Relaxed structures: Cd4HgS3Te2

Shear strain was applied to Cd4HgS3Te2 between [11-20] and [1-100]. The strain is the decrease of the right angle between them, in hundredths of a radian. Indices refer to the conventional cell of the ordered crystal (R3m). Only the atoms relaxed in the strained cells.

Cd4HgS3Te2 (R3m), relaxed in PBEsol (our DFT code):
{"group": "R3m", "cell": {"a": 4.306, "c": 52.99}, "sites": [["Cd", "3a", 0, 0, 0.1994], ["Cd", "3a", 0, 0, 0.3976], ["Cd", "3a", 0, 0, 0.608], ["Cd", "3a", 0, 0, 0.7915], ["Hg", "3a", 0, 0, 0.0029], ["S", "3a", 0, 0, 0.3499], ["S", "3a", 0, 0, 0.7442], ["S", "3a", 0, 0, 0.9545], ["Te", "3a", 0, 0, 0.147], ["Te", "3a", 0, 0, 0.5548]]}

Cd4HgS3Te2 (R3m), relaxed in BEEF-vdW (VASP):
{"group": "R3m", "cell": {"a": 4.435, "c": 54.429}, "sites": [["Cd", "3a", 0, 0, 0.2082], ["Cd", "3a", 0, 0, 0.3922], ["Cd", "3a", 0, 0, 0.6022], ["Cd", "3a", 0, 0, 0.8005], ["Hg", "3a", 0, 0, 0.9972], ["S", "3a", 0, 0, 0.0458], ["S", "3a", 0, 0, 0.2555], ["S", "3a", 0, 0, 0.6498], ["Te", "3a", 0, 0, 0.4454], ["Te", "3a", 0, 0, 0.8531]]}

Cd4HgS3Te2 (R3m), relaxed in HISS (our DFT code):
{"group": "R3m", "cell": {"a": 4.327, "c": 53.169}, "sites": [["Cd", "3a", 0, 0, 0.1996], ["Cd", "3a", 0, 0, 0.3976], ["Cd", "3a", 0, 0, 0.6077], ["Cd", "3a", 0, 0, 0.7919], ["Hg", "3a", 0, 0, 0.0026], ["S", "3a", 0, 0, 0.3499], ["S", "3a", 0, 0, 0.7444], ["S", "3a", 0, 0, 0.9546], ["Te", "3a", 0, 0, 0.147], ["Te", "3a", 0, 0, 0.5547]]}

Cd4HgS3Te2 (R3m), relaxed in HSE06 (our DFT code):
{"group": "R3m", "cell": {"a": 4.354, "c": 53.476}, "sites": [["Cd", "3a", 0, 0, 0.1996], ["Cd", "3a", 0, 0, 0.3977], ["Cd", "3a", 0, 0, 0.6076], ["Cd", "3a", 0, 0, 0.792], ["Hg", "3a", 0, 0, 0.0025], ["S", "3a", 0, 0, 0.3499], ["S", "3a", 0, 0, 0.7445], ["S", "3a", 0, 0, 0.9545], ["Te", "3a", 0, 0, 0.147], ["Te", "3a", 0, 0, 0.5547]]}

Cd4HgS3Te2 (R3m), relaxed in PBEsol+D3(BJ) (SIESTA):
{"group": "R3m", "cell": {"a": 4.285, "c": 52.697}, "sites": [["Cd", "3a", 0, 0, 0.1994], ["Cd", "3a", 0, 0, 0.3977], ["Cd", "3a", 0, 0, 0.6084], ["Cd", "3a", 0, 0, 0.7912], ["Hg", "3a", 0, 0, 0.0031], ["S", "3a", 0, 0, 0.3499], ["S", "3a", 0, 0, 0.7438], ["S", "3a", 0, 0, 0.9545], ["Te", "3a", 0, 0, 0.1469], ["Te", "3a", 0, 0, 0.5551]]}

Cd4HgS3Te2 (R3m), +2.25% shear strain between [11-20] and [1-100], relaxed in r2SCAN (our DFT code):
10
Lattice="-2.1337 3.7446 0 -4.3522 -0.049 0 2.162 -1.2319 17.8012" pbc="T T T"
S -0.002 0 2.431
Cd -2.184 1.233 3.132
Te -2.157 1.232 5.975
Cd -4.348 2.464 7.147
Te -4.297 2.464 9.954
Cd 0 0 11.128
S 0.021 0 13.66
Cd -2.161 1.232 14.367
S -2.153 1.232 16.915
Hg 0.012 2.512 17.647

Cd4HgS3Te2 (R3m), +2.25% shear strain between [11-20] and [1-100], relaxed in PBEsol (our DFT code):
10
Lattice="-2.1108 3.7045 0 -4.3055 -0.0484 0 2.1388 -1.2187 17.6634" pbc="T T T"
S -0.001 0 2.411
Cd -2.161 1.219 3.106
Te -2.133 1.218 5.926
Cd -4.301 2.437 7.098
Te -4.25 2.438 9.872
Cd -0.001 0 11.049
S 0.021 0 13.553
Cd -2.138 1.219 14.258
S -2.13 1.218 16.785
Hg 0.011 2.485 17.506

Cd4HgS3Te2 (R3m), +2.25% shear strain between [11-20] and [1-100], relaxed in HISS (our DFT code):
10
Lattice="-2.1207 3.7218 0 -4.3257 -0.0487 0 2.1488 -1.2244 17.7263" pbc="T T T"
S -0.004 0 2.412
Cd -2.172 1.225 3.137
Te -2.144 1.225 5.952
Cd -4.319 2.449 7.114
Te -4.274 2.449 9.908
Cd -0.002 0 11.068
S 0.019 0 13.593
Cd -2.148 1.224 14.306
S -2.138 1.224 16.846
Hg -4.306 2.448 17.591

Cd4HgS3Te2 (R3m), +2.25% shear strain between [11-20] and [1-100], relaxed in HSE06 (our DFT code):
10
Lattice="-2.1342 3.7456 0 -4.3533 -0.049 0 2.1625 -1.2322 17.8282" pbc="T T T"
S -0.005 0 2.431
Cd -2.186 1.233 3.16
Te -2.158 1.232 5.99
Cd -4.346 2.465 7.155
Te -4.302 2.464 9.963
Cd -0.002 0 11.127
S 0.018 0 13.667
Cd -2.162 1.232 14.385
S -2.152 1.232 16.939
Hg -4.332 2.464 17.694

Cd4HgS3Te2 (R3m), +2.25% shear strain between [11-20] and [1-100], relaxed in PBEsol+D3(BJ) (SIESTA):
10
Lattice="-2.1008 3.6869 0 -4.2851 -0.0482 0 2.1286 -1.2129 17.568" pbc="T T T"
S -0.007 0 2.399
Cd -2.158 1.213 3.074
Te -2.13 1.214 5.879
Cd -4.29 2.427 7.06
Te -4.219 2.425 9.822
Cd 0.01 -0.001 11.005
S 0.028 -0.001 13.501
Cd -2.123 1.212 14.176
S -2.121 1.213 16.696
Hg 0.009 2.474 17.405

Cd4HgS3Te2 (R3m), +4.5% shear strain between [11-20] and [1-100], relaxed in r2SCAN (our DFT code):
10
Lattice="-2.0913 3.7202 0 -4.3522 -0.0979 0 2.1478 -1.2074 17.8012" pbc="T T T"
S -0.005 0.003 2.431
Cd -2.194 1.211 3.132
Te -2.139 1.207 5.975
Cd -4.342 2.415 7.148
Te -4.239 2.413 9.954
Cd 0.003 -0.001 11.128
S 0.044 0 13.66
Cd -2.144 1.208 14.367
S -2.132 1.206 16.915
Hg 0.023 2.51 17.646

Cd4HgS3Te2 (R3m), +4.5% shear strain between [11-20] and [1-100], relaxed in PBEsol (our DFT code):
10
Lattice="-2.0689 3.6803 0 -4.3055 -0.0969 0 2.1248 -1.1945 17.6634" pbc="T T T"
S -0.006 0.003 2.411
Cd -2.172 1.198 3.106
Te -2.112 1.194 5.926
Cd -4.293 2.389 7.098
Te -4.194 2.388 9.872
Cd 0.001 -0.001 11.049
S 0.043 0 13.553
Cd -2.122 1.195 14.259
S -2.11 1.194 16.785
Hg 0.021 2.484 17.506

Cd4HgS3Te2 (R3m), +4.5% shear strain between [11-20] and [1-100], relaxed in HISS (our DFT code):
10
Lattice="-2.0785 3.6975 0 -4.3257 -0.0973 0 2.1347 -1.2001 17.7263" pbc="T T T"
S -0.01 0.002 2.412
Cd -2.183 1.203 3.138
Te -2.127 1.201 5.953
Cd -4.315 2.402 7.114
Te -4.219 2.399 9.907
Cd -0.001 0 11.067
S 0.04 -0.001 13.592
Cd -2.131 1.2 14.306
S -2.114 1.199 16.846
Hg 0.038 2.494 17.591

Cd4HgS3Te2 (R3m), +4.5% shear strain between [11-20] and [1-100], relaxed in HSE06 (our DFT code):
10
Lattice="-2.0918 3.7211 0 -4.3533 -0.0979 0 2.1484 -1.2077 17.8282" pbc="T T T"
S -0.012 0.002 2.431
Cd -2.198 1.211 3.161
Te -2.141 1.208 5.99
Cd -4.342 2.417 7.155
Te -4.246 2.414 9.963
Cd 0 -0.001 11.127
S 0.04 -0.001 13.666
Cd -2.144 1.208 14.385
S -2.128 1.207 16.939
Hg 0.041 2.51 17.695

Cd4HgS3Te2 (R3m), +4.5% shear strain between [11-20] and [1-100], relaxed in PBEsol+D3(BJ) (SIESTA):
10
Lattice="-2.0591 3.6628 0 -4.2851 -0.0964 0 2.1147 -1.1888 17.568" pbc="T T T"
S -0.009 0.004 2.399
Cd -2.17 1.193 3.072
Te -2.11 1.187 5.878
Cd -4.283 2.377 7.061
Te -4.16 2.376 9.822
Cd 0.014 0 11.006
S 0.049 -0.002 13.501
Cd -2.11 1.187 14.177
S -2.1 1.189 16.696
Hg 0.017 2.473 17.404

Cd4HgS3Te2 (R3m), +6.75% shear strain between [11-20] and [1-100], relaxed in r2SCAN (our DFT code):
10
Lattice="-2.0489 3.6957 0 -4.3522 -0.1469 0 2.1337 -1.1829 17.8012" pbc="T T T"
S -0.007 0.006 2.431
Cd -2.202 1.191 3.13
Te -2.119 1.182 5.975
Cd -4.336 2.367 7.149
Te -4.184 2.362 9.953
Cd 0.003 -0.002 11.129
S 0.065 -0.001 13.659
Cd -2.128 1.184 14.369
S -2.11 1.181 16.916
Hg 0.033 2.506 17.645

Cd4HgS3Te2 (R3m), +6.75% shear strain between [11-20] and [1-100], relaxed in PBEsol (our DFT code):
10
Lattice="-2.0269 3.656 0 -4.3055 -0.1453 0 2.1108 -1.1702 17.6634" pbc="T T T"
S -0.01 0.007 2.411
Cd -2.183 1.178 3.107
Te -2.092 1.17 5.927
Cd -4.285 2.342 7.099
Te -4.137 2.336 9.871
Cd 0.004 -0.002 11.048
S 0.065 -0.002 13.551
Cd -2.106 1.17 14.259
S -2.089 1.169 16.785
Hg 0.031 2.481 17.507

Cd4HgS3Te2 (R3m), +6.75% shear strain between [11-20] and [1-100], relaxed in BEEF-vdW (VASP):
10
Lattice="-2.0877 3.7657 0 -4.4347 -0.1497 0 2.1741 -1.2053 18.1432" pbc="T T T"
S -0.006 0.006 2.49
Cd -2.235 1.214 3.205
Te -2.168 1.201 6.103
Cd -4.424 2.407 7.288
Te -4.268 2.409 10.144
Cd 0.002 0 11.335
S 0.064 0.002 13.906
Cd -2.161 1.21 14.638
S -2.15 1.203 17.224
Hg 0.041 2.554 17.989

Cd4HgS3Te2 (R3m), +6.75% shear strain between [11-20] and [1-100], relaxed in HISS (our DFT code):
10
Lattice="-2.0364 3.6731 0 -4.3257 -0.146 0 2.1207 -1.1757 17.7263" pbc="T T T"
S -0.014 0.004 2.412
Cd -2.192 1.181 3.14
Te -2.11 1.177 5.953
Cd -4.31 2.355 7.115
Te -4.167 2.349 9.906
Cd -0.002 0 11.066
S 0.061 -0.001 13.59
Cd -2.115 1.176 14.306
S -2.089 1.173 16.845
Hg 0.058 2.49 17.593

Cd4HgS3Te2 (R3m), +6.75% shear strain between [11-20] and [1-100], relaxed in HSE06 (our DFT code):
10
Lattice="-2.0494 3.6966 0 -4.3533 -0.1469 0 2.1342 -1.1832 17.8282" pbc="T T T"
S -0.018 0.005 2.432
Cd -2.208 1.19 3.163
Te -2.124 1.184 5.991
Cd -4.338 2.369 7.156
Te -4.193 2.363 9.962
Cd 0 -0.002 11.125
S 0.06 -0.001 13.664
Cd -2.128 1.184 14.386
S -2.103 1.181 16.938
Hg 0.063 2.506 17.697

Cd4HgS3Te2 (R3m), +6.75% shear strain between [11-20] and [1-100], relaxed in PBEsol+D3(BJ) (SIESTA):
10
Lattice="-2.0173 3.6387 0 -4.2851 -0.1446 0 2.1008 -1.1647 17.568" pbc="T T T"
S -0.017 0.009 2.398
Cd -2.186 1.176 3.071
Te -2.106 1.16 5.879
Cd -4.295 2.326 7.062
Te -4.089 2.325 9.821
Cd 0.031 -0.001 11.007
S 0.08 -0.004 13.501
Cd -2.087 1.162 14.178
S -2.079 1.165 16.696
Hg 0.025 2.473 17.402
